Relaxed structures: Sr5Bi3O

In Sr5Bi3O, one Bi atom in 12 (9-fold site) was replaced by Sn or Sb. All runs used one cell of 36 atoms, in which the atoms and the lattice relaxed.

Sr5Bi3O (Fmmm), relaxed in r2SCAN:
{"group": "Fmmm", "cell": {"a": 12.194, "b": 12.957, "c": 15.342}, "sites": [["Bi", "8f", 0.25, 0.25, 0.25], ["Bi", "8g", 0.1316, 0, 0], ["Bi", "8h", 0, 0.1553, 0.5], ["O", "8i", 0, 0, 0.2528], ["Sr", "8e", 0.25, 0.25, 0], ["Sr", "16m", 0, 0.1466, 0.1585], ["Sr", "16n", 0.1464, 0, 0.3524]]}

Sr5Bi3O (Fmmm), relaxed in HSE06:
{"group": "Fmmm", "cell": {"a": 12.134, "b": 13.044, "c": 15.325}, "sites": [["Bi", "8f", 0.25, 0.25, 0.25], ["Bi", "8g", 0.1288, 0, 0], ["Bi", "8h", 0, 0.1561, 0.5], ["O", "8i", 0, 0, 0.2533], ["Sr", "8e", 0.25, 0.25, 0], ["Sr", "16m", 0, 0.1461, 0.1597], ["Sr", "16n", 0.146, 0, 0.3531]]}

Sn substituting for Bi (9-fold site) in Sr5Bi3O (Fmmm), 1 in 12, relaxed in PBEsol (doubtful: the cells may differ in a second way, such as a distortion that only some of them made, so their differences needn't come from the stated change):
{"group": "Cmm2", "cell": {"a": 12.634, "b": 15.331, "c": 12.028}, "sites": [["Bi", "2a", 0, 0, 0.1192], ["Bi", "2a", 0, 0, 0.3809], ["Bi", "2b", 0, 0.5, 0.6212], ["Bi", "4c", 0.25, 0.25, 0.0008], ["Bi", "4c", 0.25, 0.25, 0.5001], ["Bi", "4d", 0.1476, 0, 0.7501], ["Bi", "4d", 0.1517, 0.5, 0.2499], ["O", "4e", 0, 0.2471, 0.75], ["O", "4e", 0, 0.253, 0.249], ["Sn", "2b", 0, 0.5, 0.8792], ["Sr", "4d", 0.2477, 0.5, 0.9984], ["Sr", "4d", 0.2487, 0.5, 0.5008], ["Sr", "4e", 0, 0.1516, 0.9001], ["Sr", "4e", 0, 0.1517, 0.6003], ["Sr", "4e", 0, 0.3517, 0.3976], ["Sr", "4e", 0, 0.3524, 0.0991], ["Sr", "8f", 0.1471, 0.3425, 0.7524], ["Sr", "8f", 0.148, 0.1592, 0.2493]]}

Sn substituting for Bi (9-fold site) in Sr5Bi3O (Fmmm), 1 in 12, relaxed in r2SCAN (doubtful: the cells may differ in a second way, such as a distortion that only some of them made, so their differences needn't come from the stated change):
{"group": "Cmm2", "cell": {"a": 12.831, "b": 15.501, "c": 12.147}, "sites": [["Bi", "2a", 0, 0, 0.1204], ["Bi", "2a", 0, 0, 0.3797], ["Bi", "2b", 0, 0.5, 0.6212], ["Bi", "4c", 0.25, 0.25, 0.0008], ["Bi", "4c", 0.25, 0.25, 0.5001], ["Bi", "4d", 0.149, 0, 0.7503], ["Bi", "4d", 0.1537, 0.5, 0.2499], ["O", "4e", 0, 0.2467, 0.75], ["O", "4e", 0, 0.2534, 0.249], ["Sn", "2b", 0, 0.5, 0.8788], ["Sr", "4d", 0.2476, 0.5, 0.9987], ["Sr", "4d", 0.2485, 0.5, 0.5007], ["Sr", "4e", 0, 0.1509, 0.899], ["Sr", "4e", 0, 0.1511, 0.6012], ["Sr", "4e", 0, 0.3529, 0.3964], ["Sr", "4e", 0, 0.3533, 0.1003], ["Sr", "8f", 0.1461, 0.3423, 0.7525], ["Sr", "8f", 0.1472, 0.1597, 0.2494]]}

Sn substituting for Bi (9-fold site) in Sr5Bi3O (Fmmm), 1 in 12, relaxed in HSE06 (doubtful: the cells may differ in a second way, such as a distortion that only some of them made, so their differences needn't come from the stated change):
{"group": "Cmm2", "cell": {"a": 12.819, "b": 15.512, "c": 12.138}, "sites": [["Bi", "2a", 0, 0, 0.1211], ["Bi", "2a", 0, 0, 0.379], ["Bi", "2b", 0, 0.5, 0.6218], ["Bi", "4c", 0.25, 0.25, 0.0007], ["Bi", "4c", 0.25, 0.25, 0.5002], ["Bi", "4d", 0.1479, 0, 0.7501], ["Bi", "4d", 0.154, 0.5, 0.2498], ["O", "4e", 0, 0.2468, 0.75], ["O", "4e", 0, 0.2536, 0.2491], ["Sn", "2b", 0, 0.5, 0.8784], ["Sr", "4d", 0.2478, 0.5, 0.9987], ["Sr", "4d", 0.2485, 0.5, 0.5006], ["Sr", "4e", 0, 0.1515, 0.8988], ["Sr", "4e", 0, 0.1519, 0.6014], ["Sr", "4e", 0, 0.353, 0.3958], ["Sr", "4e", 0, 0.3532, 0.1006], ["Sr", "8f", 0.1457, 0.3421, 0.7526], ["Sr", "8f", 0.1468, 0.1601, 0.2494]]}

Sb substituting for Bi (9-fold site) in Sr5Bi3O (Fmmm), 1 in 12, relaxed in PBEsol (doubtful: the cells may differ in a second way, such as a distortion that only some of them made, so their differences needn't come from the stated change):
{"group": "Cmm2", "cell": {"a": 12.115, "b": 15.197, "c": 12.646}, "sites": [["Bi", "2a", 0, 0, 0.0985], ["Bi", "2a", 0, 0, 0.4008], ["Bi", "2b", 0, 0.5, 0.5976], ["Bi", "4c", 0.25, 0.25, 0.5], ["Bi", "4c", 0.25, 0.25, 0.9998], ["Bi", "4d", 0.1339, 0, 0.7496], ["Bi", "4d", 0.135, 0.5, 0.25], ["O", "4e", 0, 0.2486, 0.2489], ["O", "4e", 0, 0.2525, 0.751], ["Sb", "2b", 0, 0.5, 0.9033], ["Sr", "4d", 0.248, 0.5, 0.9997], ["Sr", "4d", 0.2498, 0.5, 0.4998], ["Sr", "4e", 0, 0.1573, 0.898], ["Sr", "4e", 0, 0.1585, 0.6027], ["Sr", "4e", 0, 0.3429, 0.397], ["Sr", "4e", 0, 0.3439, 0.1011], ["Sr", "8f", 0.147, 0.3519, 0.7519], ["Sr", "8f", 0.1479, 0.1502, 0.2494]]}

Sb substituting for Bi (9-fold site) in Sr5Bi3O (Fmmm), 1 in 12, relaxed in r2SCAN:
{"group": "Cmm2", "cell": {"a": 12.195, "b": 15.342, "c": 12.919}, "sites": [["Bi", "2a", 0, 0, 0.0949], ["Bi", "2a", 0, 0, 0.4043], ["Bi", "2b", 0, 0.5, 0.5948], ["Bi", "4c", 0.25, 0.25, 0.4998], ["Bi", "4c", 0.25, 0.25, 0.9998], ["Bi", "4d", 0.132, 0, 0.7495], ["Bi", "4d", 0.1325, 0.5, 0.2499], ["O", "4e", 0, 0.2478, 0.249], ["O", "4e", 0, 0.2532, 0.7509], ["Sb", "2b", 0, 0.5, 0.9061], ["Sr", "4d", 0.2483, 0.5, 0.9997], ["Sr", "4d", 0.2499, 0.5, 0.4999], ["Sr", "4e", 0, 0.1581, 0.8969], ["Sr", "4e", 0, 0.1593, 0.6036], ["Sr", "4e", 0, 0.3418, 0.3962], ["Sr", "4e", 0, 0.3427, 0.1021], ["Sr", "8f", 0.1458, 0.3535, 0.7519], ["Sr", "8f", 0.1466, 0.1483, 0.2495]]}

Sb substituting for Bi (9-fold site) in Sr5Bi3O (Fmmm), 1 in 12, relaxed in HSE06:
{"group": "Cmm2", "cell": {"a": 12.109, "b": 15.311, "c": 13.025}, "sites": [["Bi", "2a", 0, 0, 0.0934], ["Bi", "2a", 0, 0, 0.4058], ["Bi", "2b", 0, 0.5, 0.5945], ["Bi", "4c", 0.25, 0.25, 0.4996], ["Bi", "4c", 0.25, 0.25, 0.9997], ["Bi", "4d", 0.1282, 0.5, 0.2498], ["Bi", "4d", 0.1288, 0, 0.7494], ["O", "4e", 0, 0.2471, 0.249], ["O", "4e", 0, 0.2536, 0.751], ["Sb", "2b", 0, 0.5, 0.9067], ["Sr", "4d", 0.2484, 0.5, 0.9996], ["Sr", "4d", 0.25, 0, 0.5], ["Sr", "4e", 0, 0.159, 0.8964], ["Sr", "4e", 0, 0.1604, 0.6041], ["Sr", "4e", 0, 0.3401, 0.3959], ["Sr", "4e", 0, 0.3409, 0.1024], ["Sr", "8f", 0.1455, 0.354, 0.752], ["Sr", "8f", 0.1461, 0.1471, 0.2495]]}
